Relaxed structures: Nb3MoN4

The amount of Sb in Nb3MoN4 was varied, by putting it in place of one Nb atom (site 3 of 3) in cells of 32 and 16 atoms. In each cell the atoms and the lattice relaxed.

Sb substituting for Nb (site 3 of 3) in Nb3MoN4 (Pmm2), 8.33% Sb, relaxed in r2SCAN (VASP):
{"group": "Fmm2", "cell": {"a": 11.602, "b": 11.762, "c": 10.183}, "sites": [["Mo", "8b", 0.25, 0.25, 0.2106], ["Mo", "8d", 0.2468, 0, 0.7088], ["N", "8d", 0.1244, 0, 0.5414], ["N", "8d", 0.1379, 0, 0.0358], ["N", "16e", 0.124, 0.1259, 0.7918], ["N", "16e", 0.1252, 0.2497, 0.0416], ["N", "16e", 0.1395, 0.1305, 0.2929], ["Nb", "4a", 0, 0, 0.7091], ["Nb", "8c", 0, 0.1253, 0.4614], ["Nb", "8c", 0, 0.1261, 0.9579], ["Nb", "8c", 0, 0.2489, 0.7075], ["Nb", "16e", 0.2499, 0.1257, 0.4581], ["Sb", "4a", 0, 0, 0.2073]]}

Sb substituting for Nb (site 3 of 3) in Nb3MoN4 (Pmm2), 8.33% Sb, relaxed in PBEsol (VASP):
{"group": "Fmm2", "cell": {"a": 11.515, "b": 11.684, "c": 10.12}, "sites": [["Mo", "8b", 0.25, 0.25, 0.2101], ["Mo", "8d", 0.247, 0, 0.7085], ["N", "8d", 0.1245, 0, 0.5418], ["N", "8d", 0.1374, 0, 0.0355], ["N", "16e", 0.1241, 0.1258, 0.7918], ["N", "16e", 0.1251, 0.2499, 0.0417], ["N", "16e", 0.1391, 0.1309, 0.2929], ["Nb", "4a", 0, 0, 0.709], ["Nb", "8c", 0, 0.1252, 0.4608], ["Nb", "8c", 0, 0.1258, 0.9582], ["Nb", "8c", 0, 0.249, 0.7075], ["Nb", "16e", 0.2499, 0.1258, 0.4582], ["Sb", "4a", 0, 0, 0.2079]]}

Sb substituting for Nb (site 3 of 3) in Nb3MoN4 (Pmm2), 16.7% Sb, relaxed in r2SCAN (VASP):
{"group": "Fmm2", "cell": {"a": 5.87, "b": 11.797, "c": 10.241}, "sites": [["Mo", "8c", 0, 0.2499, 0.9145], ["N", "8c", 0, 0.1228, 0.5847], ["N", "8c", 0, 0.1388, 0.0884], ["N", "16e", 0.2387, 0.1382, 0.3314], ["Nb", "4a", 0, 0, 0.4181], ["Nb", "8b", 0.25, 0.25, 0.1683], ["Nb", "8d", 0.249, 0, 0.6638], ["Sb", "4a", 0, 0, 0.9166]]}

Sb substituting for Nb (site 3 of 3) in Nb3MoN4 (Pmm2), 16.7% Sb, relaxed in PBEsol (VASP):
{"group": "Fmm2", "cell": {"a": 5.837, "b": 11.699, "c": 10.172}, "sites": [["Mo", "8c", 0, 0.2498, 0.915], ["N", "8c", 0, 0.123, 0.5847], ["N", "8c", 0, 0.1381, 0.0885], ["N", "16e", 0.2381, 0.1376, 0.3314], ["Nb", "4a", 0, 0, 0.4179], ["Nb", "8b", 0.25, 0.25, 0.1679], ["Nb", "8d", 0.2495, 0, 0.6641], ["Sb", "4a", 0, 0, 0.9161]]}
